Relaxed structures: Y2GeCl2

Sheets with different numbers of (0001) layers were taken from layered Y2GeCl2, stacked as in the bulk. Indices refer to the conventional cell of the ordered crystal (P-3m1). Each sheet stands free in vacuum, and its atoms and in-plane lattice relaxed.

Y2GeCl2 (P-3m1), relaxed in rVV10 (our DFT code):
{"group": "P-3m1", "cell": {"a": 4.101, "c": 9.09}, "sites": [["Cl", "2d", "1/3", "2/3", 0.6499], ["Ge", "1a", 0, 0, 0], ["Y", "2d", "1/3", "2/3", 0.1793]]}

Y2GeCl2 (P-3m1), relaxed in r2SCAN+D3(BJ) (our DFT code):
{"group": "P-3m1", "cell": {"a": 4.067, "c": 9.151}, "sites": [["Cl", "2d", "1/3", "2/3", 0.655], ["Ge", "1a", 0, 0, 0], ["Y", "2d", "1/3", "2/3", 0.1758]]}

Y2GeCl2 (P-3m1), relaxed in r2SCAN+rVV10 (our DFT code):
{"group": "P-3m1", "cell": {"a": 4.068, "c": 9.14}, "sites": [["Cl", "2d", "1/3", "2/3", 0.6544], ["Ge", "1a", 0, 0, 0], ["Y", "2d", "1/3", "2/3", 0.1762]]}

A sheet of Y2GeCl2 (P-3m1), 1 layer, relaxed in HSE06+D3 (VASP):
5
Lattice="4.0625 0 0 -2.0312 3.5182 0 0 0 19.3642" pbc="T T F"
Cl 0 2.345 6.512
Y 2.031 1.173 8.073
Ge 0 0 9.682
Y 0 2.345 11.291
Cl 2.031 1.173 12.852

A sheet of Y2GeCl2 (P-3m1), 1 layer, relaxed in rVV10 (our DFT code):
5
Lattice="4.0847 0 0 -2.0423 3.5374 0 0 0 19.3642" pbc="T T F"
Cl 0 2.358 6.472
Y 2.042 1.179 8.047
Ge 0 0 9.682
Y 0 2.358 11.317
Cl 2.042 1.179 12.892

A sheet of Y2GeCl2 (P-3m1), 1 layer, relaxed in r2SCAN+D3(BJ) (our DFT code):
5
Lattice="4.0588 0 0 -2.0294 3.515 0 0 0 19.3642" pbc="T T F"
Cl 0 2.343 6.503
Y 2.029 1.172 8.069
Ge 0 0 9.682
Y 0 2.343 11.295
Cl 2.029 1.172 12.862

A sheet of Y2GeCl2 (P-3m1), 1 layer, relaxed in r2SCAN+rVV10 (our DFT code):
5
Lattice="4.0573 0 0 -2.0287 3.5137 0 0 0 19.3642" pbc="T T F"
Cl 0 2.342 6.503
Y 2.029 1.171 8.068
Ge 0 0 9.682
Y 0 2.342 11.296
Cl 2.029 1.171 12.861

A sheet of Y2GeCl2 (P-3m1), 2 layers, relaxed in HSE06+D3 (VASP):
10
Lattice="4.0608 0 0 -2.0304 3.5168 0 0 0 28.4541" pbc="T T F"
Cl 0 2.345 6.368
Y 2.03 1.172 7.928
Ge 0 0 9.537
Y 0 2.345 11.145
Cl 2.03 1.172 12.695
Cl 0 2.345 15.76
Y 2.03 1.172 17.309
Ge 0 0 18.917
Y 0 2.345 20.526
Cl 2.03 1.172 22.086

A sheet of Y2GeCl2 (P-3m1), 2 layers, relaxed in rVV10 (our DFT code):
10
Lattice="4.091 0 0 -2.0455 3.5429 0 0 0 28.4541" pbc="T T F"
Cl 0 2.362 6.453
Y 2.046 1.181 8.025
Ge 0 0 9.659
Y 0 2.362 11.292
Cl 2.046 1.181 12.851
Cl 0 2.362 15.603
Y 2.046 1.181 17.162
Ge 0 0 18.795
Y 0 2.362 20.429
Cl 2.046 1.181 22.001

A sheet of Y2GeCl2 (P-3m1), 2 layers, relaxed in r2SCAN+D3(BJ) (our DFT code):
10
Lattice="4.0634 0 0 -2.0317 3.519 0 0 0 28.4541" pbc="T T F"
Cl 0 2.346 6.471
Y 2.032 1.173 8.035
Ge 0 0 9.646
Y 0 2.346 11.257
Cl 2.032 1.173 12.807
Cl 0 2.346 15.647
Y 2.032 1.173 17.197
Ge 0 0 18.808
Y 0 2.346 20.419
Cl 2.032 1.173 21.984

A sheet of Y2GeCl2 (P-3m1), 2 layers, relaxed in r2SCAN+rVV10 (our DFT code):
10
Lattice="4.061 0 0 -2.0305 3.5169 0 0 0 28.4541" pbc="T T F"
Cl 0 2.345 6.461
Y 2.03 1.172 8.025
Ge 0 0 9.638
Y 0 2.345 11.252
Cl 2.03 1.172 12.806
Cl 0 2.345 15.648
Y 2.03 1.172 17.202
Ge 0 0 18.816
Y 0 2.345 20.429
Cl 2.03 1.172 21.993
